Orthorhombic AuCu3Sn4 from first principles

The starting structure is that of SnCu (P6_3/mmc), with 1/4 of the Cu replaced by Au in one ordered arrangement.

Method
Structure relaxed by r2SCAN in the program VASP. Relaxed separately: PBEsol (VASP) and the machine-learned potential PET-MAD-S 1.6.

Computing times, on virtual CPUs of a shared Intel Xeon server
Method | k-points | One run
r2SCAN (VASP) | 7×8×3 | not given
r2SCAN (GPAW) | 7×8×3 | 7 min on 8 CPUs
PBEsol (VASP) | 7×8×3 | not given
PET-MAD-S 1.6 | n/a | under 1 s on 1 CPU
One run is the wall time to compute the 16-atom cell from scratch, at fixed geometry with those k-points, plus any analysis of its bands, orbitals and charges, which differs between methods.

The density of states is a broadened average over interpolated bands, and can be 20% or more from the value at the Fermi level itself.

Structure
The crystal is orthorhombic, Pmma (No. 51), with a = 5.234 Å, b = 4.175 Å, c = 14.530 Å. Its sites are Cu 2a (0, 0, 0), 4j (0.001, 1/2, 0.2410); Sn 2e (3/4, 0, 0.1634), 2f (1/4, 1/2, 0.0779), 2f (1/4, 1/2, 0.5993), 2e (1/4, 0, 0.3193); Au 2c (0, 0, 1/2).

Stability
At 0 K, PET-MAD-S 1.6 finds no imaginary vibration in a supercell of 64 atoms.

Properties
Method | Formation energy (eV/atom) | Volume per atom (Å³) | Bulk modulus (GPa) | Density of states within 0.4 eV of E_F (states/eV per atom)
r2SCAN | −0.006 | 19.85 | n/a | 0.32
PBEsol | −0.085 | 19.48 | n/a | 0.34
PET-MAD-S 1.6 | 0.008 | 19.88 | 82 | n/a

It has no band gap in r2SCAN, and the states at the Fermi level are mainly Sn p and Cu d.